Relaxed structures: HfPtSi

In HfPtSi at 16 GPa, every Hf atom was replaced by Ti, V, Nb or Ta. Each began in the structure of HfPtSi, and the atoms and the lattice relaxed at 16 GPa within its symmetry.

HfPtSi (F-43m), at 16 GPa, relaxed in LDA (VASP):
{"group": "F-43m", "cell": {"a": 5.862}, "sites": [["Hf", "4d", 0.25, 0.25, 0.75], ["Pt", "4a", 0, 0, 0], ["Si", "4c", 0.25, 0.25, 0.25]]}

HfPtSi (F-43m), at 16 GPa, relaxed in r2SCAN (VASP):
{"group": "F-43m", "cell": {"a": 5.91}, "sites": [["Hf", "4d", 0.25, 0.25, 0.75], ["Pt", "4a", 0, 0, 0], ["Si", "4c", 0.25, 0.25, 0.25]]}

TiPtSi (F-43m), at 16 GPa, relaxed in PBE (GPAW):
{"group": "F-43m", "cell": {"a": 5.745}, "sites": [["Pt", "4a", 0, 0, 0], ["Si", "4c", 0.25, 0.25, 0.25], ["Ti", "4d", 0.25, 0.25, 0.75]]}

TiPtSi (F-43m), at 16 GPa, relaxed in LDA (VASP):
{"group": "F-43m", "cell": {"a": 5.673}, "sites": [["Pt", "4a", 0, 0, 0], ["Si", "4c", 0.25, 0.25, 0.25], ["Ti", "4d", 0.25, 0.25, 0.75]]}

TiPtSi (F-43m), at 16 GPa, relaxed in r2SCAN (VASP):
{"group": "F-43m", "cell": {"a": 5.724}, "sites": [["Pt", "4a", 0, 0, 0], ["Si", "4c", 0.25, 0.25, 0.25], ["Ti", "4d", 0.25, 0.25, 0.75]]}

VPtSi (F-43m), at 16 GPa, spin-polarized, relaxed in PBE (GPAW):
{"group": "F-43m", "cell": {"a": 5.677}, "sites": [["Pt", "4a", 0, 0, 0], ["Si", "4c", 0.25, 0.25, 0.25], ["V", "4d", 0.25, 0.25, 0.75]]}

VPtSi (F-43m), at 16 GPa, spin-polarized, relaxed in LDA (VASP):
{"group": "F-43m", "cell": {"a": 5.598}, "sites": [["Pt", "4a", 0, 0, 0], ["Si", "4c", 0.25, 0.25, 0.25], ["V", "4d", 0.25, 0.25, 0.75]]}

VPtSi (F-43m), at 16 GPa, spin-polarized, relaxed in r2SCAN (VASP):
{"group": "F-43m", "cell": {"a": 5.655}, "sites": [["Pt", "4a", 0, 0, 0], ["Si", "4c", 0.25, 0.25, 0.25], ["V", "4d", 0.25, 0.25, 0.75]]}

NbPtSi (F-43m), at 16 GPa, relaxed in PBE (GPAW):
{"group": "F-43m", "cell": {"a": 5.85}, "sites": [["Nb", "4d", 0.25, 0.25, 0.75], ["Pt", "4a", 0, 0, 0], ["Si", "4c", 0.25, 0.25, 0.25]]}

NbPtSi (F-43m), at 16 GPa, relaxed in LDA (VASP):
{"group": "F-43m", "cell": {"a": 5.802}, "sites": [["Nb", "4d", 0.25, 0.25, 0.75], ["Pt", "4a", 0, 0, 0], ["Si", "4c", 0.25, 0.25, 0.25]]}

NbPtSi (F-43m), at 16 GPa, relaxed in r2SCAN (VASP):
{"group": "F-43m", "cell": {"a": 5.85}, "sites": [["Nb", "4d", 0.25, 0.25, 0.75], ["Pt", "4a", 0, 0, 0], ["Si", "4c", 0.25, 0.25, 0.25]]}

TaPtSi (F-43m), at 16 GPa, relaxed in PBE (GPAW):
{"group": "F-43m", "cell": {"a": 5.862}, "sites": [["Pt", "4a", 0, 0, 0], ["Si", "4c", 0.25, 0.25, 0.25], ["Ta", "4d", 0.25, 0.25, 0.75]]}

TaPtSi (F-43m), at 16 GPa, relaxed in LDA (VASP):
{"group": "F-43m", "cell": {"a": 5.796}, "sites": [["Pt", "4a", 0, 0, 0], ["Si", "4c", 0.25, 0.25, 0.25], ["Ta", "4d", 0.25, 0.25, 0.75]]}

TaPtSi (F-43m), at 16 GPa, relaxed in r2SCAN (VASP):
{"group": "F-43m", "cell": {"a": 5.839}, "sites": [["Pt", "4a", 0, 0, 0], ["Si", "4c", 0.25, 0.25, 0.25], ["Ta", "4d", 0.25, 0.25, 0.75]]}
